Relaxed structures: Fe7Pt3Ni2

In Fe7Pt3Ni2, one Fe atom in 14 (site 4 of 5) was replaced by Co, Mo or W. All runs used one cell of 24 atoms, in which the atoms and the lattice relaxed.

Co substituting for Fe (site 4 of 5) in Fe7Pt3Ni2 (P2/m), 1 in 14, spin-polarized, relaxed in PBEsol:
{"group": "C2/m", "cell": {"a": 10.289, "b": 7.35, "c": 8.166, "beta": 108.21}, "sites": [["Co", "2c", 0, 0, 0.5], ["Fe", "2d", 0, 0.5, 0.5], ["Fe", "4e", 0.25, 0.25, 0], ["Fe", "4i", 0.0789, 0, 0.826], ["Fe", "4i", 0.0807, 0.5, 0.8301], ["Fe", "4i", 0.1657, 0.5, 0.1696], ["Fe", "4i", 0.1679, 0, 0.1691], ["Fe", "4i", 0.2474, 0, 0.4986], ["Ni", "8j", 0.0829, 0.2498, 0.3314], ["Pt", "4g", 0, 0.2487, 0], ["Pt", "8j", 0.165, 0.2497, 0.6633]]}

Co substituting for Fe (site 4 of 5) in Fe7Pt3Ni2 (P2/m), 1 in 14, spin-polarized, relaxed in HSE06 (doubtful: the cells may be in different spin or electronic states, so their differences needn't come from the stated change):
{"group": "C2/m", "cell": {"a": 10.574, "b": 7.481, "c": 8.347, "beta": 105.26}, "sites": [["Co", "2c", 0, 0, 0.5], ["Fe", "2d", 0, 0.5, 0.5], ["Fe", "4e", 0.25, 0.25, 0], ["Fe", "4i", 0.0745, 0, 0.8217], ["Fe", "4i", 0.0761, 0.5, 0.825], ["Fe", "4i", 0.1704, 0.5, 0.1694], ["Fe", "4i", 0.1708, 0, 0.1683], ["Fe", "4i", 0.2467, 0, 0.4989], ["Ni", "8j", 0.0859, 0.2506, 0.333], ["Pt", "4g", 0, 0.2496, 0], ["Pt", "8j", 0.164, 0.2499, 0.6637]]}

Mo substituting for Fe (site 4 of 5) in Fe7Pt3Ni2 (P2/m), 1 in 14, spin-polarized, relaxed in PBEsol:
{"group": "C2/m", "cell": {"a": 10.294, "b": 7.433, "c": 8.173, "beta": 108.62}, "sites": [["Fe", "2d", 0, 0.5, 0.5], ["Fe", "4e", 0.25, 0.25, 0], ["Fe", "4i", 0.0846, 0.5, 0.8334], ["Fe", "4i", 0.0859, 0, 0.8358], ["Fe", "4i", 0.1611, 0, 0.1672], ["Fe", "4i", 0.1647, 0.5, 0.17], ["Fe", "4i", 0.2496, 0.5, 0.5005], ["Mo", "2c", 0, 0, 0.5], ["Ni", "8j", 0.0812, 0.2505, 0.3301], ["Pt", "4g", 0, 0.2521, 0], ["Pt", "8j", 0.1691, 0.253, 0.6657]]}

W substituting for Fe (site 4 of 5) in Fe7Pt3Ni2 (P2/m), 1 in 14, spin-polarized, relaxed in PBEsol:
{"group": "C2/m", "cell": {"a": 10.294, "b": 7.439, "c": 8.169, "beta": 108.64}, "sites": [["Fe", "2d", 0, 0.5, 0.5], ["Fe", "4e", 0.25, 0.25, 0], ["Fe", "4i", 0.0842, 0.5, 0.8331], ["Fe", "4i", 0.0855, 0, 0.8366], ["Fe", "4i", 0.1615, 0, 0.166], ["Fe", "4i", 0.1649, 0.5, 0.1694], ["Fe", "4i", 0.2491, 0.5, 0.5006], ["Ni", "8j", 0.0815, 0.2495, 0.3301], ["Pt", "4g", 0, 0.2524, 0], ["Pt", "8j", 0.1689, 0.2526, 0.6658], ["W", "2c", 0, 0, 0.5]]}

W substituting for Fe (site 4 of 5) in Fe7Pt3Ni2 (P2/m), 1 in 14, spin-polarized, relaxed in HSE06 (doubtful: the cells may be in different spin or electronic states, so their differences needn't come from the stated change):
{"group": "C2/m", "cell": {"a": 10.532, "b": 7.599, "c": 8.495, "beta": 109.66}, "sites": [["Fe", "2d", 0, 0.5, 0.5], ["Fe", "4e", 0.25, 0.25, 0], ["Fe", "4i", 0.0865, 0.5, 0.826], ["Fe", "4i", 0.088, 0, 0.8331], ["Fe", "4i", 0.1573, 0.5, 0.1758], ["Fe", "4i", 0.1626, 0, 0.1736], ["Fe", "4i", 0.2464, 0.5, 0.5016], ["Ni", "8j", 0.0799, 0.2468, 0.3319], ["Pt", "4g", 0, 0.2501, 0], ["Pt", "8j", 0.1702, 0.2479, 0.6648], ["W", "2c", 0, 0, 0.5]]}
